Relaxed structures: W2Mo3S2Se8

In a sheet of W2Mo3S2Se8, one Mo atom in 6 (site 3 of 3) was replaced by Al, V or Bi. All runs used one cell of 30 atoms, in which the atoms and the in-plane lattice relaxed.

A sheet of W2Mo3S2Se8, relaxed in PBEsol:
30
Lattice="14.1161 -0.0012 0 -0.7451 6.4451 0 0 0 16.5497" pbc="T T F"
Se 7.416 0.857 6.51
Se 7.043 4.08 6.51
Se 13.051 1.509 6.625
Se 4.401 2.142 6.613
Se 10.055 2.795 6.559
Se 12.678 4.731 6.625
Se 4.029 5.364 6.613
Se 9.682 6.018 6.559
S 1.85 0.214 6.831
S 1.477 3.436 6.831
Mo 9.261 1.07 8.208
Mo 6.328 2.364 8.213
Mo 8.888 4.293 8.208
Mo 5.956 5.587 8.213
Mo 3.709 0.429 8.317
W 0.767 1.721 8.346
W 11.88 3.006 8.282
Mo 3.336 3.651 8.317
W 0.394 4.944 8.346
W 11.508 6.229 8.282
S 7.428 0.859 9.713
S 7.056 4.081 9.713
Se 9.969 2.785 9.906
Se 9.596 6.008 9.906
Se 1.88 0.217 10.043
Se 12.972 1.499 9.981
Se 4.524 2.156 9.953
Se 1.507 3.44 10.043
Se 12.6 4.722 9.981
Se 4.152 5.378 9.953

A sheet of W2Mo3S2Se8, relaxed in HISS:
30
Lattice="14.131 0.0018 0 -0.7445 6.4514 0 0 0 16.5497" pbc="T T F"
Se 7.423 0.86 6.533
Se 7.051 4.085 6.533
Se 13.065 1.513 6.647
Se 4.407 2.145 6.637
Se 10.064 2.8 6.581
Se 12.693 4.738 6.647
Se 4.035 5.37 6.637
Se 9.692 6.025 6.581
S 1.853 0.215 6.85
S 1.481 3.44 6.85
Mo 9.27 1.074 8.208
Mo 6.337 2.368 8.211
Mo 8.898 4.299 8.208
Mo 5.964 5.594 8.211
Mo 3.716 0.43 8.318
W 0.768 1.723 8.349
W 11.891 3.011 8.281
Mo 3.344 3.656 8.318
W 0.395 4.949 8.349
W 11.519 6.237 8.281
S 7.438 0.861 9.692
S 7.066 4.087 9.692
Se 4.531 2.159 9.929
Se 9.978 2.79 9.883
Se 4.159 5.385 9.929
Se 9.606 6.016 9.883
Se 1.882 0.218 10.022
Se 12.985 1.503 9.959
Se 1.51 3.444 10.022
Se 12.613 4.729 9.959

Al substituting for Mo (site 3 of 3) in a sheet of W2Mo3S2Se8, 1 in 6, spin-polarized, relaxed in PBEsol:
30
Lattice="14.3342 0.0179 0 -0.7479 6.4556 0 0 0 16.5497" pbc="T T F"
Se 7.566 0.871 6.509
Se 7.219 4.104 6.492
Se 13.217 1.533 6.626
Se 4.546 2.156 6.644
Se 10.215 2.812 6.558
Se 12.836 4.749 6.622
Se 4.17 5.368 6.649
Se 9.847 6.047 6.563
S 1.482 3.452 6.843
S 1.808 0.208 6.866
Mo 9.414 1.088 8.208
Mo 6.529 2.412 8.215
Mo 9.051 4.315 8.207
Mo 6.165 5.592 8.214
Al 3.646 0.421 8.3
W 12.039 3.025 8.282
Mo 3.383 3.645 8.31
W 11.679 6.256 8.284
W 0.7 1.761 8.353
W 0.319 4.913 8.355
S 7.579 0.873 9.715
S 7.236 4.106 9.729
Se 4.657 2.17 9.912
Se 10.128 2.802 9.906
Se 4.279 5.388 9.903
Se 9.759 6.036 9.902
Se 1.827 0.211 10.024
Se 13.133 1.526 9.985
Se 1.516 3.455 10.036
Se 12.75 4.736 9.99

Al substituting for Mo (site 3 of 3) in a sheet of W2Mo3S2Se8, 1 in 6, spin-polarized, relaxed in r2SCAN:
30
Lattice="14.4991 0.008 0 -0.7611 6.5834 0 0 0 16.5497" pbc="T T F"
Se 7.632 0.882 6.529
Se 7.299 4.18 6.477
Se 13.37 1.548 6.644
Se 4.585 2.205 6.642
Se 10.334 2.858 6.568
Se 12.988 4.834 6.641
Se 4.205 5.482 6.643
Se 9.958 6.159 6.571
S 1.854 0.213 6.888
S 1.487 3.508 6.876
Mo 9.523 1.101 8.203
Mo 6.587 2.493 8.208
Mo 9.149 4.393 8.202
Mo 6.221 5.66 8.208
Al 3.747 0.434 8.296
W 12.178 3.077 8.283
Mo 3.442 3.732 8.31
W 11.809 6.367 8.285
W 0.706 1.775 8.364
W 0.328 5.015 8.364
S 7.642 0.883 9.683
S 7.317 4.183 9.732
Se 4.696 2.211 9.906
Se 10.242 2.848 9.891
Se 4.313 5.502 9.905
Se 9.865 6.147 9.888
Se 1.861 0.214 10.021
Se 13.278 1.541 9.973
Se 1.518 3.511 10.025
Se 12.896 4.82 9.977

V substituting for Mo (site 3 of 3) in a sheet of W2Mo3S2Se8, 1 in 6, spin-polarized, relaxed in PBEsol:
30
Lattice="14.1142 -0.0049 0 -0.7467 6.4428 0 0 0 16.5497" pbc="T T F"
Se 7.412 0.854 6.507
Se 7.038 4.075 6.503
Se 13.051 1.504 6.624
Se 4.39 2.104 6.642
Se 10.052 2.792 6.557
Se 12.677 4.729 6.622
Se 4.008 5.391 6.647
Se 9.676 6.012 6.557
S 1.477 3.436 6.825
S 1.888 0.217 6.865
Mo 9.257 1.068 8.208
Mo 6.337 2.366 8.213
Mo 8.882 4.287 8.208
Mo 5.967 5.579 8.214
V 3.701 0.431 8.315
W 0.766 1.731 8.348
W 11.877 3.003 8.281
Mo 3.329 3.643 8.316
W 0.392 4.932 8.348
W 11.503 6.222 8.281
S 7.427 0.857 9.718
S 7.053 4.077 9.722
Se 4.509 2.118 9.923
Se 9.966 2.782 9.907
Se 4.127 5.405 9.918
Se 9.591 6.002 9.906
Se 1.917 0.221 10.014
Se 12.971 1.495 9.981
Se 1.506 3.439 10.05
Se 12.596 4.719 9.983

V substituting for Mo (site 3 of 3) in a sheet of W2Mo3S2Se8, 1 in 6, spin-polarized, relaxed in r2SCAN (doubtful):
30
Lattice="14.3423 -0.0008 0 -0.7568 6.5459 0 0 0 16.5497" pbc="T T F"
Se 7.533 0.871 6.513
Se 7.163 4.145 6.508
Se 13.26 1.531 6.64
Se 10.22 2.839 6.565
Se 12.878 4.807 6.639
Se 9.84 6.113 6.569
Se 4.468 2.146 6.656
Se 4.081 5.471 6.663
S 1.491 3.492 6.847
S 1.907 0.219 6.881
Mo 9.406 1.09 8.205
Mo 6.445 2.413 8.211
Mo 9.034 4.358 8.205
Mo 6.073 5.668 8.211
V 3.746 0.439 8.317
W 12.068 3.053 8.281
Mo 3.395 3.698 8.316
W 11.691 6.326 8.281
W 0.774 1.762 8.352
W 0.39 5.009 8.352
S 7.55 0.873 9.705
S 7.179 4.147 9.709
Se 4.586 2.159 9.909
Se 10.133 2.829 9.895
Se 4.199 5.486 9.901
Se 9.753 6.103 9.892
Se 1.931 0.223 10.01
Se 13.178 1.522 9.966
Se 1.519 3.495 10.038
Se 12.795 4.797 9.968

Bi substituting for Mo (site 3 of 3) in a sheet of W2Mo3S2Se8, 1 in 6, spin-polarized, relaxed in PBEsol:
30
Lattice="14.6031 0.0377 0 -0.7531 6.5124 0 0 0 16.5497" pbc="T T F"
Se 7.71 0.89 6.542
Se 4.764 2.412 6.547
Se 7.452 4.164 6.483
Se 4.433 5.251 6.548
Se 13.408 1.566 6.628
Se 10.398 2.836 6.551
Se 13.026 4.787 6.629
Se 10.04 6.125 6.559
S 1.605 0.183 6.811
S 1.502 3.474 6.887
Mo 9.594 1.107 8.202
Mo 6.693 2.509 8.213
Mo 9.267 4.372 8.198
Mo 6.333 5.598 8.213
Bi 3.758 0.438 8.347
W 12.215 3.056 8.274
Mo 3.474 3.701 8.316
W 11.87 6.326 8.278
W 0.633 1.755 8.35
W 0.258 4.946 8.35
S 7.723 0.891 9.671
S 7.477 4.167 9.727
Se 10.31 2.829 9.897
Se 9.951 6.111 9.893
Se 13.318 1.559 9.972
Se 4.895 2.459 10.03
Se 1.527 3.477 9.997
Se 12.937 4.774 9.97
Se 4.571 5.235 10.029
Se 1.601 0.182 10.092
